Monoclinic Sc4InBN6 from first principles

Sc4InBN6 was built from Sc4InAlN6 (Cm; itself made from ScN by substitution) by replacing Al by B.

VASP relaxed the cell in PBEsol, with PBE PAW potentials (B, N, Sc_sv, In_d), a 520 eV cutoff, Gaussian smearing of 0.02 eV. That geometry also served for TPSS (VASP). A copy was also relaxed with the machine-learned potential PET-OMAD-S.

Computing times, on virtual CPUs of a shared server
Method | k-points | One run
PBEsol (VASP) | 8×8×3 | 4.6 min on 2 CPUs
TPSS (VASP) | 8×8×3 | 6.6 min on 6 CPUs
PET-OMAD-S | n/a | under 1 s on 1 CPU
One run is the wall time to compute the 12-atom cell from scratch, at fixed geometry with those k-points, plus any analysis of its bands, orbitals and charges, which differs between methods.

An atom moved by 0.9 Å as the cell relaxed, so its bonds may not be those that it was built with. A machine-learned potential finds that this structure, once disturbed, distorts and gains at least 135 meV per atom.

The crystal is monoclinic (Cm). Its primitive cell in POSCAR format:
Sc4InBN6
1.0
-5.4279 -1.5487 0.0531
-5.4279 1.5487 0.0531
4.0314 0 -8.0838
N B Sc In
6 1 4 1
Direct
0.9972 0.9972 0.7606
0.6697 0.6697 0.591
0.3244 0.3244 0.4304
0.9636 0.9636 0.2212
0.6382 0.6382 0.0777
0.3304 0.3304 0.9514
0.4005 0.4005 0.1297
0.0027 0.0027 0.9951
0.6643 0.6643 0.8587
0.3266 0.3266 0.6645
0.6853 0.6853 0.3247
0.9973 0.9973 0.495

Method | Band gap (eV) | Formation energy (eV/atom) | Volume per atom (Å³) | Harmonic-mean electron mass (m_e)
PBEsol | 1.18 | −1.216 | 11.27 | 0.636
PET-OMAD-S | n/a | −1.227 | 11.21 | n/a
TPSS | 1.29 | n/a | n/a | n/a

In PBEsol the gap is indirect; the valence edge is mainly N p; the conduction edge is mainly Sc d.

At 0 K, PET-OMAD-S finds it unstable, with imaginary vibration at the zone centre (down to 386i cm⁻¹).